LiBaSrO6I (R3)

This crystal was built from CsSr2O6I (R3) by replacing 50% of the Sr by Ba in an ordered pattern, then replacing Cs by Li.

The geometry is from PBEsol (our DFT code, 420 eV cutoff) under symmetry constraints. Single-point runs followed with the hybrid HSE06 (our DFT code). Values from the machine-learned potential MACE-MPA-0 follow a separate relaxation.

Computing times, on virtual CPUs of a shared Intel Xeon server
Method | k-points | One run
PBEsol (our DFT code) | 5×5×5 | 1.7 min on 1 CPU
SCAN+rVV10 (VASP) | 5×5×5 | not given
r2SCAN (our DFT code) | 5×5×5 | 68 s on 1 CPU
HSE06 (our DFT code) | 3×3×3 | 1.9 min on 1 CPU
CAM-B3LYP (our DFT code) | 3×3×3 | 1.7 min on 1 CPU
MACE-MPA-0 | n/a | 7.5 s on 1 CPU
One run is the wall time to compute the 10-atom cell from scratch, at fixed geometry with those k-points, plus any analysis of its bands, orbitals and charges, which differs between methods.

An atom moved by 1.4 Å as the cell relaxed, so its bonds may not be those that it was built with. Spin-orbit coupling is left out of the properties listed below, though the crystal holds I. The formation energy's elemental references include the I2 molecule.

{"space_group": "R3 (No. 146, hexagonal axes)", "abc_angstrom": [5.676, 5.676, 13.883], "angles": [90, 90, 120], "sites": [["O", "9b", 0.0198, 0.4928, 0.2141], ["O", "9b", 0.187, 0.3529, 0.0569], ["Ba", "3a", 0, 0, 0.7189], ["Sr", "3a", 0, 0, 0.2189], ["I", "3a", 0, 0, 0.4688], ["Li", "3a", 0, 0, 0.9689]]}

Property | PBEsol | HSE06 | MACE-MPA-0
Band gap (eV) | 2.40 | 4.21 | n/a
Formation energy (eV/atom) | −1.957 | n/a | −2.006
Volume per atom (Å³) | 12.91 | n/a | 13.64
Harmonic-mean electron mass (m_e) | 0.611 | n/a | n/a

In PBEsol the gap is direct; the valence edge is mainly O p; the conduction edge is mainly O p and I s. CAM-B3LYP typically makes a semiconductor's gap 2.5 eV too wide. The hybrid CAM-B3LYP in our DFT code disagrees on the band gap, giving 7.34 eV.

At 0 K, PBEsol finds it unstable against strain. r2SCAN in our DFT code relaxes the crystal into a higher symmetry, or very nearly so.